Relaxed structures: Mn2Co21B6

One point defect at a time was put into Mn2Co21B6: Co vacancy (12-fold site); Mn-on-Co antisite (12-fold site). The perfect cell has 29 atoms. Its lattice was held, and the atoms relaxed.

A neutral Co vacancy (12-fold site) in Mn2Co21B6 (Fm-3m), 29-atom cell, spin-polarized, relaxed in PBE (VASP):
{"group": "Fm-3m", "cell": {"a": 10.413}, "sites": [["B", "24e", 0, 0, 0.2759], ["Co", "32f", 0.1188, 0.1188, 0.3812], ["Co", "48h", 0, 0.1686, 0.1686], ["Mn", "8c", 0.25, 0.25, 0.25]]}

A neutral Mn-on-Co antisite (12-fold site) in Mn2Co21B6 (Fm-3m), 29-atom cell, spin-polarized, relaxed in PBE (VASP):
{"group": "Fm-3m", "cell": {"a": 10.413}, "sites": [["B", "24e", 0, 0, 0.2734], ["Co", "32f", 0.1186, 0.1186, 0.3814], ["Co", "48h", 0, 0.1711, 0.1711], ["Mn", "4a", 0, 0, 0], ["Mn", "8c", 0.25, 0.25, 0.25]]}
